Relaxed structures from a DFT study of F on As's site in AlAs (F-43m); neutral, F relaxed off the site, like an interstitial beside a vacancy

They can include metastable forms, forms that only their symmetry keeps from distorting, and reference structures, such as a clean host or a free molecule. Many lattices were held, and may come from another functional.

A supercell with the defect (32 Al, 31 As and 1 F atoms), relaxed in r2SCAN:
64
Lattice="0 11.3537 0 -11.3537 0 0 0 0 11.3537" pbc="T T T"
Al -2.8 2.825 0.015
Al -11.242 11.156 0.111
Al -8.863 2.933 0.345
F -9.936 0.108 1.418
As -4.259 1.424 1.418
As -7.113 4.293 1.443
As -1.405 4.293 1.394
As -9.936 7.09 1.418
As -4.259 7.078 1.418
As -7.068 9.88 1.381
As -1.451 9.88 1.456
Al -11.008 2.933 2.49
Al -8.629 11.156 2.724
Al -2.794 0.051 2.843
Al -5.717 2.825 2.82
Al -2.848 5.648 2.843
Al -8.475 5.733 2.878
Al -5.637 8.524 2.851
Al -0.027 8.453 2.863
As -7.224 1.362 4.131
As -1.242 1.512 4.078
As -9.912 4.293 4.241
As -4.273 4.217 4.254
As -7.058 7.137 4.296
As -1.452 7.061 4.288
As -9.974 9.88 4.287
As -4.234 9.977 4.254
Al -5.713 0.018 5.64
Al -0.007 0.052 5.63
Al -8.532 2.825 5.636
Al -2.773 2.811 5.609
Al -0.007 5.648 5.684
Al -5.666 5.656 5.686
Al -8.502 8.524 5.715
Al -2.846 8.533 5.682
As -9.936 1.424 7.095
As -4.259 1.43 7.095
As -7.101 4.217 7.082
As -1.418 4.217 7.109
As -9.936 7.078 7.095
As -4.259 7.097 7.095
As -7.101 9.977 7.12
As -1.418 9.977 7.07
Al -2.804 0.018 8.549
Al -8.509 5.648 8.505
Al -2.851 5.656 8.502
Al -5.671 8.533 8.506
Al -0.015 8.524 8.473
Al -8.51 0.051 8.559
Al -11.338 2.825 8.552
Al -5.744 2.811 8.58
As -4.246 4.218 9.937
As -9.96 4.293 9.949
As -7.067 7.061 9.903
As -1.46 7.137 9.894
As -9.899 9.88 9.903
As -4.285 9.977 9.937
As -1.295 1.362 10.06
As -7.277 1.512 10.113
Al -5.723 0.051 11.346
Al -5.669 5.648 11.345
Al -0.042 5.734 11.311
Al -8.49 8.454 11.326
Al -2.88 8.524 11.338

A supercell with the defect (108 Al, 107 As and 1 F atoms), relaxed in r2SCAN:
216
Lattice="0 17.0306 0 -17.0306 0 0 0 0 17.0306" pbc="T T T"
Al -5.669 0.011 0.006
Al -8.527 2.835 0.006
Al -2.788 2.837 0.021
Al -11.369 5.684 0.001
Al -5.665 5.657 0
Al -14.192 8.524 0
Al -8.508 8.498 -0.001
Al -8.529 14.217 -0.001
Al -16.914 16.825 0.118
Al -14.555 2.939 0.362
F -15.614 0.112 1.421
As -9.958 1.421 1.419
As -4.235 1.421 1.419
As -7.097 4.249 1.419
As -12.797 4.304 1.439
As -1.395 4.305 1.398
As -15.612 7.115 1.419
As -9.936 7.093 1.423
As -4.257 7.093 1.414
As -12.763 9.935 1.419
As -7.096 9.927 1.418
As -1.431 9.935 1.419
As -15.612 12.746 1.419
As -9.923 12.765 1.413
As -4.27 12.765 1.425
As -12.751 15.543 1.384
As -7.097 15.624 1.419
As -1.443 15.542 1.454
Al -16.667 2.942 2.474
Al -14.31 16.825 2.721
Al -8.524 0.011 2.831
Al -2.781 0.038 2.842
Al -11.405 2.837 2.817
Al -5.666 2.836 2.831
Al -8.528 5.658 2.837
Al -2.824 5.684 2.836
Al -11.331 8.533 2.843
Al -5.685 8.499 2.838
Al 0 8.524 2.838
Al -14.186 11.34 2.845
Al -2.859 11.336 2.843
Al -8.497 11.361 2.841
Al -11.339 14.165 2.848
Al -5.664 14.217 2.838
Al -14.158 5.746 2.871
Al -0.024 14.118 2.862
As -12.92 1.37 4.111
As -1.213 1.505 4.05
As -9.964 4.235 4.249
As -4.235 4.25 4.243
As -15.591 4.305 4.233
As -9.944 15.618 4.248
As -4.227 15.64 4.247
As -7.095 1.421 4.25
As -12.744 7.146 4.287
As -7.1 7.072 4.258
As -1.422 7.111 4.259
As -15.612 9.935 4.268
As -9.912 9.945 4.266
As -4.276 9.922 4.265
As -1.446 12.732 4.284
As -12.766 12.757 4.266
As -7.087 12.796 4.259
As -15.646 15.542 4.281
Al -11.429 0.004 5.602
Al -0.004 0.038 5.619
Al -14.214 2.837 5.625
Al -2.726 2.824 5.564
Al -5.659 0.013 5.668
Al -8.529 2.831 5.666
Al -11.353 5.675 5.678
Al -5.668 5.655 5.673
Al 0.001 5.684 5.661
Al -14.187 8.534 5.699
Al -8.507 8.505 5.68
Al -2.847 8.512 5.684
Al -0.005 11.336 5.697
Al -11.34 11.351 5.69
Al -5.681 11.362 5.679
Al -14.184 14.165 5.692
Al -8.515 14.21 5.679
Al -2.841 14.202 5.678
As -4.198 1.442 7.036
As -15.612 1.421 7.072
As -9.979 1.406 7.051
As -12.781 4.235 7.067
As -7.099 4.24 7.09
As -1.405 4.25 7.073
As -15.607 7.092 7.094
As -9.929 7.087 7.102
As -4.261 7.082 7.099
As -12.765 9.946 7.119
As -7.095 9.934 7.098
As -1.427 9.922 7.114
As -15.617 12.765 7.108
As -9.929 12.787 7.102
As -4.261 12.783 7.098
As -12.783 15.617 7.087
As -7.089 15.631 7.091
As -1.409 15.64 7.065
Al -14.199 0.01 8.506
Al -8.531 0.011 8.5
Al -2.83 0.013 8.496
Al -17.024 2.836 8.503
Al -11.365 2.83 8.502
Al -5.653 2.827 8.49
Al -14.193 5.657 8.502
Al -8.513 5.662 8.518
Al -2.835 5.655 8.505
Al -11.35 8.505 8.524
Al -5.677 8.509 8.515
Al -0.001 8.499 8.523
Al -14.189 11.362 8.534
Al -8.514 11.357 8.517
Al -2.842 11.361 8.519
Al -11.352 14.21 8.516
Al -5.679 14.205 8.516
Al -0.001 14.216 8.502
As -12.781 1.421 9.936
As -7.096 1.424 9.934
As -1.413 1.421 9.932
As -15.612 4.249 9.934
As -9.941 4.24 9.932
As -4.252 4.241 9.936
As -12.772 7.072 9.931
As -7.097 7.088 9.934
As -1.421 7.072 9.938
As -15.611 9.927 9.934
As -9.933 9.934 9.936
As -4.261 9.934 9.933
As -12.772 12.796 9.945
As -7.097 12.782 9.934
As -1.421 12.796 9.925
As -15.612 15.624 9.934
As -9.939 15.631 9.942
As -4.254 15.631 9.927
Al -5.681 5.662 11.35
Al -14.192 8.498 11.345
Al -2.843 8.505 11.345
Al -0.003 11.361 11.335
Al -17.024 0.011 11.361
Al -11.362 0.013 11.371
Al -5.662 0.011 11.369
Al -14.199 2.836 11.365
Al -8.539 2.827 11.377
Al -2.828 2.831 11.366
Al -11.358 5.655 11.363
Al 0 5.658 11.366
Al -8.516 8.51 11.353
Al -11.351 11.361 11.35
Al -5.679 11.357 11.351
Al -14.192 14.217 11.367
Al -8.514 14.205 11.352
Al -2.841 14.21 11.353
As -1.428 9.945 12.75
As -15.612 1.421 12.796
As -9.995 1.441 12.832
As -4.214 1.406 12.817
As -12.788 4.25 12.795
As -7.094 4.241 12.779
As -1.412 4.235 12.801
As -15.616 7.093 12.774
As -9.932 7.082 12.77
As -4.264 7.087 12.767
As -12.766 9.922 12.755
As -7.098 9.934 12.77
As -15.606 12.766 12.761
As -9.933 12.783 12.771
As -4.264 12.787 12.767
As -12.784 15.64 12.804
As -7.104 15.631 12.777
As -1.411 15.618 12.782
Al -14.188 0.038 14.249
Al -8.534 0.013 14.2
Al -17.01 2.837 14.243
Al -5.664 2.831 14.202
Al -14.195 5.684 14.206
Al -8.525 5.655 14.195
Al -2.84 5.675 14.19
Al -11.346 8.512 14.184
Al -5.686 8.505 14.188
Al -0.005 8.534 14.169
Al -14.188 11.335 14.172
Al -8.512 11.361 14.189
Al -2.852 11.351 14.178
Al -11.352 14.203 14.19
Al -5.678 14.21 14.19
Al -0.01 14.165 14.176
Al -2.764 0.004 14.266
Al -11.466 2.823 14.303
As -7.098 1.421 15.618
As -9.958 4.25 15.625
As -4.23 4.235 15.619
As -15.632 4.305 15.635
As -12.772 7.11 15.609
As -7.093 7.072 15.61
As -1.449 7.146 15.581
As -15.612 9.935 15.6
As -9.917 9.922 15.604
As -4.281 9.946 15.602
As -12.747 12.732 15.585
As -7.107 12.796 15.61
As -1.428 12.757 15.604
As -15.577 15.543 15.589
As -9.966 15.64 15.621
As -4.249 15.617 15.62
As -1.273 1.37 15.758
As -12.979 1.502 15.817
Al -11.411 0.038 17.026
Al -0.034 5.746 16.995
Al -2.861 8.534 17.024
Al -11.334 11.335 17.025
Al -0.007 11.34 17.024
Al -5.696 11.362 17.027
Al -14.168 14.117 17.006
Al -2.855 14.165 17.021

A supercell with the defect (32 Al, 31 As and 1 F atoms), relaxed in HSE06 with r2SCAN's correction to the forces for the k-mesh:
64
Lattice="0 11.3524 0 -11.3524 0 0 0 0 11.3524" pbc="T T T"
Al -2.8 2.824 0.015
Al -11.245 11.151 0.107
Al -8.87 2.938 0.353
F -9.935 0.12 1.418
As -4.259 1.422 1.418
As -7.113 4.291 1.443
As -1.405 4.29 1.394
As -9.935 7.087 1.418
As -4.259 7.076 1.418
As -7.066 9.877 1.379
As -1.453 9.877 1.458
Al -10.997 2.936 2.48
Al -8.625 11.151 2.727
Al -2.791 0.054 2.845
Al -5.716 2.823 2.82
Al -2.847 5.646 2.843
Al -8.473 5.732 2.878
Al -0.027 8.45 2.863
Al -5.635 8.523 2.851
As -7.223 1.361 4.131
As -1.237 1.519 4.072
As -9.911 4.291 4.24
As -4.273 4.216 4.254
As -7.057 7.137 4.297
As -1.452 7.058 4.288
As -9.975 9.877 4.288
As -4.233 9.977 4.253
Al -5.712 0.018 5.64
Al -0.009 0.054 5.627
Al -8.531 2.824 5.636
Al -2.771 2.81 5.607
Al -0.007 5.646 5.683
Al -5.666 5.656 5.686
Al -8.501 8.523 5.716
Al -2.846 8.532 5.682
As -9.935 1.422 7.094
As -4.259 1.43 7.095
As -7.1 4.216 7.081
As -1.418 4.216 7.108
As -9.935 7.077 7.094
As -4.259 7.096 7.095
As -7.1 9.977 7.121
As -1.418 9.977 7.068
Al -2.805 0.018 8.547
Al -8.508 5.646 8.504
Al -2.85 5.655 8.501
Al -5.67 8.532 8.505
Al -0.015 8.523 8.471
Al -8.507 0.054 8.56
Al -11.337 2.824 8.551
Al -5.745 2.81 8.581
As -4.245 4.216 9.935
As -9.96 4.292 9.949
As -7.066 7.059 9.901
As -1.461 7.137 9.892
As -9.896 9.878 9.901
As -4.285 9.977 9.936
As -1.296 1.361 10.058
As -7.281 1.518 10.117
Al -5.725 0.054 11.343
Al -5.668 5.646 11.344
Al -0.043 5.732 11.309
Al -8.489 8.45 11.324
Al -2.881 8.523 11.336

A supercell with the defect (32 Al, 31 As and 1 F atoms), relaxed in PBEsol with r2SCAN's correction to the forces for the k-mesh:
64
Lattice="0 11.3638 0 -11.3638 0 0 0 0 11.3638" pbc="T T T"
Al -2.802 2.827 0.015
Al -11.257 11.171 0.107
Al -8.887 2.916 0.361
F -9.946 0.132 1.421
As -4.263 1.424 1.42
As -7.127 4.289 1.44
As -1.4 4.289 1.399
As -9.945 7.093 1.42
As -4.263 7.079 1.42
As -7.071 9.889 1.38
As -1.457 9.889 1.46
Al -10.998 2.918 2.473
Al -8.633 11.17 2.731
Al -2.79 0.059 2.85
Al -5.723 2.826 2.822
Al -2.849 5.647 2.848
Al -8.481 5.738 2.881
Al -5.638 8.533 2.854
Al -0.027 8.459 2.865
As -7.23 1.362 4.135
As -1.229 1.533 4.068
As -9.924 4.289 4.238
As -4.279 4.218 4.259
As -7.062 7.146 4.303
As -1.455 7.065 4.293
As -9.986 9.889 4.295
As -4.234 9.991 4.257
Al -5.718 0.02 5.645
Al -0.011 0.06 5.629
Al -8.54 2.827 5.641
Al -2.77 2.811 5.609
Al -0.009 5.648 5.687
Al -5.671 5.661 5.693
Al -8.509 8.534 5.725
Al -2.849 8.542 5.688
As -9.945 1.424 7.101
As -4.262 1.434 7.101
As -7.106 4.218 7.088
As -1.42 4.218 7.117
As -9.945 7.079 7.101
As -4.263 7.104 7.102
As -7.107 9.991 7.13
As -1.419 9.991 7.073
Al -8.516 5.648 8.515
Al -2.854 5.661 8.51
Al -5.675 8.542 8.514
Al -0.016 8.533 8.476
Al -2.806 0.02 8.556
Al -8.514 0.058 8.571
Al -11.347 2.827 8.561
Al -5.753 2.808 8.592
As -4.25 4.218 9.944
As -7.072 7.066 9.91
As -1.464 7.146 9.901
As -9.905 9.889 9.909
As -4.292 9.991 9.945
As -9.966 4.289 9.966
As -1.297 1.362 10.068
As -7.295 1.527 10.134
Al -0.043 5.738 11.32
Al -8.498 8.459 11.336
Al -2.887 8.533 11.347
Al -5.732 0.058 11.353
Al -5.677 5.647 11.354
